Nb2FeCoNi2GaAl (Pmm2)

Nb2FeCoNi2GaAl was built from Ti2Co2Ni2GaAl (P-4m2) by making a 1 + 1 superlattice of Co and Fe (001) planes, then replacing Ti by Nb.

How was it computed?
We optimised the atoms and lattice with plane-wave r2SCAN in VASP, keeping the symmetry. For comparison we relaxed it with PBEsol (VASP) and the machine-learned potential SevenNet-0.

Computing times, on virtual CPUs of a shared Intel Xeon server
Method | k-points | One run
r2SCAN (VASP) | 10×10×7 | not given
r2SCAN (GPAW) | 10×10×7 | 14 min on 8 CPUs
PBEsol (VASP) | 10×10×7 | not given
SevenNet-0 | n/a | under 1 s on 1 CPU
PBEsol+DMFT (w2dynamics) | 8×8×6 | not given
One run is the wall time to compute the 8-atom cell from scratch, at fixed geometry with those k-points, plus any analysis of its bands, orbitals and charges, which differs between methods. DMFT's k-points and times are for primitive cells, which can have fewer atoms, and one run covers its bands and all the iterations of its loop.

r2SCAN tends to overstate a metal's moments. The density of states is a broadened average over interpolated bands, and can be 20% or more from the value at the Fermi level itself. The spins were started parallel, and another order may lie lower.

Where are the atoms?
{"space_group": "Pmm2 (No. 25)", "abc_angstrom": [4.21, 4.211, 5.97], "angles": [90, 90, 90], "sites": [["Al", "1a", 0, 0, 0.5009], ["Nb", "1a", 0, 0, 0.999], ["Nb", "1d", 0.5, 0.5, 0.5008], ["Fe", "1c", 0.5, 0, 0.7494], ["Co", "1b", 0, 0.5, 0.2516], ["Ni", "1c", 0.5, 0, 0.252], ["Ni", "1b", 0, 0.5, 0.7477], ["Ga", "1d", 0.5, 0.5, 0.9986]]}

What does the calculation predict?
Method | Formation energy (eV/atom) | Spin moment per atom (μB) | Volume per atom (Å³) | Density of states at E_F (states/eV per atom)
r2SCAN | −0.341 | 0.50 | 13.23 | 0.48
PBEsol | −0.358 | 0.21 | 12.84 | 0.92
SevenNet-0 | −0.388 | n/a | 13.30 | n/a

It has no band gap in r2SCAN, and the states at the Fermi level are mainly Ni d and Nb d. Dynamical mean-field theory (PBEsol+DMFT in w2dynamics; U = 7.3 eV and J = 0.88 eV on Co d; U = 6.6 eV and J = 0.82 eV on Fe d; U = 3 eV and J = 0.48 eV on Nb d; U = 8.5 eV and J = 0.93 eV on Ni d) describes the paramagnet at 600 K. Such results depend on U and J. The paramagnet is a metal whose quasiparticles are damped, so its mass enhancement is rough. It has a mass enhancement of 1.8 and unscreened d moments of up to 0.9 μB.

What is known of its stability?
At 0 K, SevenNet-0 finds it unstable, with imaginary vibration at the zone centre (down to 65i cm⁻¹).